Computed properties of Au2Cl3 (R-3c)

This crystal was derived from Ag2Cl3 (R-3c) by replacing Ag by Au.

LDA: plane-wave DFT (GPAW), gave the structure
SevenNet-l3i5: machine-learned potential, relaxed for itself

Computing times, on virtual CPUs of a shared server
Method | k-points | One run
LDA (GPAW) | 6×6×6 | 3.5 min on 2 CPUs
r2SCAN (Quantum ESPRESSO) | 6×6×6 | not given
SevenNet-l3i5 | n/a | under 1 s on 1 CPU
One run is the wall time to compute the 10-atom cell from scratch, at fixed geometry with those k-points, plus any analysis of its bands, orbitals and charges, which differs between methods.

A machine-learned potential finds that this structure, once disturbed, distorts and gains at least 202 meV per atom. The density of states is a broadened average over interpolated bands, and can be 20% or more from the value at the Fermi level itself.

The crystal is trigonal, R-3c (No. 167, hexagonal axes), with a = 6.614 Å, c = 16.945 Å. Its sites are Cl 18e (0, 0.6669, 1/4); Au 12c (0, 0, 0.1610).

Property | LDA | SevenNet-l3i5
Formation energy (eV/atom) | −0.170 | −0.113
Volume per atom (Å³) | 21.40 | 23.48
Density of states at E_F (states/eV per atom) | 0.86 | n/a

It has no band gap in LDA, and the states at the Fermi level are mainly Au d and Cl p.

At 0 K, SevenNet-l3i5 finds it unstable, with imaginary vibration at the zone centre (down to 117i cm⁻¹).